LuTl2InCl6 (R3)

LuTl2InCl6 was built from ScTl2InCl6 (R3) by replacing Sc by Lu.

Method
We optimised the atoms and lattice with plane-wave PBEsol in our DFT code, keeping the symmetry. For comparison we relaxed it with the hybrid HSE06 (our DFT code) and the machine-learned potential PET-OMat-S.

Computing times, on virtual CPUs of a shared AMD EPYC server
Method | k-points | One run
PBEsol (our DFT code) | 4×4×4 | 32 s on 1 CPU
mBEEF (VASP) | 4×4×4 | not given
DD-PBE0 (our DFT code) | 3×3×3 | 41 s on 2 CPUs
HSE06 (our DFT code) | 2×2×2 | 41 s on 1 CPU
PET-OMat-S | n/a | under 1 s on 1 CPU
One run is the wall time to compute the 10-atom cell from scratch, at fixed geometry with those k-points, plus any analysis of its bands, orbitals and charges, which differs between methods. One run of DD-PBE0 (our DFT code) leaves out the run for its permittivity. Semilocal runs correct the energies, forces and stresses of HSE06 (our DFT code) for a coarse k-mesh, and a single run's time leaves them out.

Spin-orbit coupling is left out of the properties listed below, though the crystal holds Tl. The HSE06 k-mesh is coarse, which can put its gap about 0.05 eV off.

Structure
The crystal is trigonal (R3). Its primitive cell in fractional coordinates:
a, b, c = 7.733, 7.733, 7.733 Å; α, β, γ = 59.12°, 59.12°, 59.12°
Cl 0.9701 0.169 0.5288
Cl 0.169 0.5288 0.9701
Cl 0.5288 0.9701 0.169
Cl 0.4094 0.0977 0.6296
Cl 0.0977 0.6296 0.4094
Cl 0.6296 0.4094 0.0977
Lu 0.2947 0.2947 0.2947
In 0.7863 0.7863 0.7863
Tl 0.9951 0.9951 0.9951
Tl 0.5069 0.5069 0.5069

Properties
Property | PBEsol | HSE06 | PET-OMat-S
Band gap (eV) | 3.33 | 4.45 | n/a
Formation energy (eV/atom) | −1.477 | −1.608 | −1.686
Volume per atom (Å³) | 32.04 | 34.61 | 34.59
Mean static permittivity | 12.6 | n/a | n/a
Bulk modulus (GPa) | 17 | 15 | 15
Harmonic-mean electron mass (m_e) | 2.071 | n/a | n/a

In PBEsol the gap is nearly direct; the valence edge is mainly Cl p and In s. LDA in the program GPAW has no result, as it relaxes the crystal to another structure. r2SCAN in our DFT code has no result, as it relaxes the parent to another structure.

Stability
At 0 K, PBEsol finds no imaginary vibration at the zone centre.